NiPtTe2 (P-3m1)

This crystal was modelled from PdPtTe2 (P-3m1; itself made from PdTe by substitution) by replacing Pd by Ni.

The geometry is from PBE (VASP, 500 eV cutoff) under symmetry constraints. Values from the machine-learned potential PET-OMat-S follow a separate relaxation.

Computing times, on virtual CPUs of a shared Intel Xeon (Granite Rapids) server
Method | k-points | One run
PBE (VASP) | 10×10×7 | not given
r2SCAN (our DFT code) | 10×10×7 | 92 s on 1 CPU
HSE03 (our DFT code) | 6×6×4 | 87 s on 4 CPUs
PET-OMat-S | n/a | under 1 s on 1 CPU
One run is the wall time to compute the 4-atom cell from scratch, at fixed geometry with those k-points, plus any analysis of its bands, orbitals and charges, which differs between methods.

The density of states is a broadened average over interpolated bands, and can be 20% or more from the value at the Fermi level itself. The properties listed below are for a state with no moment on Ni. The Fermi velocity is from interpolated bands, which at times puts it 10 to 20% too low.

The crystal is trigonal (P-3m1). Its primitive cell in JSON:
{"lattice_angstrom": [[4.1742, 0.0, 0.0], [-2.0871, 3.615, 0.0], [0.0, 0.0, 5.419]], "species": ["Ni", "Te", "Te", "Pt"], "fractional": [[0.0, 0.0, 0.0], [0.3333, 0.6667, 0.2344], [0.6667, 0.3333, 0.7656], [0.0, 0.0, 0.5]]}

Formation energy (eV/atom): PBE gives −0.198, PET-OMat-S gives −0.216
Volume per atom (Å³): PBE gives 20.44, PET-OMat-S gives 20.36
Bulk modulus (GPa): PET-OMat-S gives 103
Density of states at E_F (states/eV per atom): PBE gives 0.65
Mean Fermi velocity (10⁵ m/s): PBE gives 5.1

It has no band gap in PBE, and the states at the Fermi level are mainly Ni d and Te p.

At 0 K, PET-OMat-S finds no imaginary vibration in a supercell of 32 atoms.